Computed properties of C4H5BrIN3 (P-1)

This crystal was built from C4H5BrClN3 (P-1) by replacing Cl by I.

Structure relaxed by HSE06+D3 in the program VASP. Relaxed separately: r2SCAN+D3(BJ) (our DFT code).

Computing times, on virtual CPUs of a shared AMD EPYC server
Method | k-points | One run
HSE06+D3 (VASP) | 3×2×2 | not given
r2SCAN+D3(BJ) (our DFT code) | 4×3×3 | 1.9 min on 1 CPU
r2SCAN (Quantum ESPRESSO) | 4×3×3 | not given
TASK (VASP) | 4×3×3 | not given
DD-r2SCANH (VASP) | 2×2×2 | not given
One run is the wall time to compute the 28-atom cell from scratch, at fixed geometry with those k-points, plus any analysis of its bands, orbitals and charges, which differs between methods. One run of DD-r2SCANH (VASP) leaves out the run for its permittivity. Semilocal runs correct the energies, forces and stresses of HSE06+D3 (VASP) for a coarse k-mesh, and a single run's time leaves them out.

Spin-orbit coupling is left out of the properties listed below, though the crystal holds I. The formation energy's elemental references include the Br2 molecule, diamond-cubic C and the I2 molecule. HSE06+D3 (VASP): In tests on layered crystals, this functional mostly had a layer's own lattice within 1%, but put the layers 2 to 3% too far apart. The HSE06+D3 k-mesh is coarse, which can put its gap about 0.05 eV off.

Triclinic, P-1 (No. 2), with a = 6.127 Å, b = 7.845 Å, c = 8.689 Å, α = 89.3°, β = 81.3°, γ = 75.6°
H 2i (0.501, 0.717, 0.067), 2i (0.756, 0.521, 0.201), 2i (0.330, 0.530, 0.607), 2i (0.060, 0.234, 0.478), 2i (0.144, 0.894, 0.047)
C 2i (0.426, 0.639, 0.294), 2i (0.062, 0.757, 0.416), 2i (0.002, 0.850, 0.285), 2i (0.168, 0.831, 0.157)
N 2i (0.374, 0.727, 0.164), 2i (0.634, 0.541, 0.296), 2i (0.268, 0.655, 0.421)
I 2i (0.203, 0.286, 0.144)
Br 2i (0.287, 0.000, 0.719)

At 0 K, rVV10 in our DFT code finds no imaginary vibration at the zone centre.

Property | Method and value
Band gap (eV) | HSE06+D3 gives 3.03, r2SCAN+D3(BJ) gives 2.27
Formation energy (eV/atom) | r2SCAN+D3(BJ) gives −0.174
Volume per atom (Å³) | HSE06+D3 gives 14.28, r2SCAN+D3(BJ) gives 13.83

In HSE06+D3 the valence edge is mainly I p; the conduction edge is mainly C p and N p. The hybrid DD-r2SCANH in the program VASP disagrees on the band gap, giving 4.31 eV.